Crystal record: PbAl2ZrO6 (P4/mmm)

This crystal was modelled from SrAl2HfO6 (P4/mmm; itself made from LaAlO3 by substitution) by replacing Hf by Zr, then replacing Sr by Pb.

Quantum ESPRESSO relaxed the cell in PBEsol, with PseudoDojo 0.4.1 norm-conserving PBEsol pseudopotentials, cutoffs of 80 Ry for the orbitals and 320 Ry for the density, and Gaussian smearing of 0.02 eV. That geometry also served for G0W0@PBE (VASP). A copy was also relaxed with the machine-learned potential SevenNet-0.

Computing times, on virtual CPUs of a shared server
Method | k-points | One run
PBEsol (Quantum ESPRESSO) | 6×6×3 | not given
SCAN (GPAW) | 6×6×3 | 4.5 min on 2 CPUs
HSE06@PBE (GPAW) | 4×4×2 | 3.7 min on 2 CPUs
G0W0@PBE (VASP) | 3×3×2 | not given
SevenNet-0 | n/a | under 1 s on 1 CPU
One run is the wall time to compute the 10-atom cell from scratch, at fixed geometry with those k-points, plus any analysis of its bands, orbitals and charges, which differs between methods.

A machine-learned potential finds that this structure, once disturbed, distorts and gains at least 154 meV per atom. The G0W0@PBE k-mesh misses a band edge, which was reached by a step of 0.12 eV along the PBEsol bands. Spin-orbit coupling is left out of the properties listed below, though the crystal holds Pb.

Band gap (eV): PBEsol gives 1.84, G0W0@PBE gives 3.08
Formation energy (eV/atom): PBEsol gives −2.598, SevenNet-0 gives −2.516
Volume per atom (Å³): PBEsol gives 10.10, SevenNet-0 gives 10.53
Bulk modulus (GPa): SevenNet-0 gives 199
Harmonic-mean electron mass (m_e): PBEsol gives 0.684
Highest TO phonon at Γ (cm⁻¹): PBEsol gives 836, SevenNet-0 gives 852

In PBEsol the gap is indirect.

At 0 K, PBEsol finds it unstable, with imaginary vibration at the zone centre (down to 249i cm⁻¹).

The crystal is tetragonal (P4/mmm). Its primitive cell in extended XYZ format, in Å:
10
Lattice="3.6845 0 0 0 3.6845 0 0 0 7.4426" pbc="T T T"
O 1.842 0 5.316
O 0 1.842 5.316
O 0 0 0
O 1.842 0 2.126
O 0 1.842 2.126
O 0 0 3.721
Al 0 0 5.542
Al 0 0 1.9
Pb 1.842 1.842 0
Zr 1.842 1.842 3.721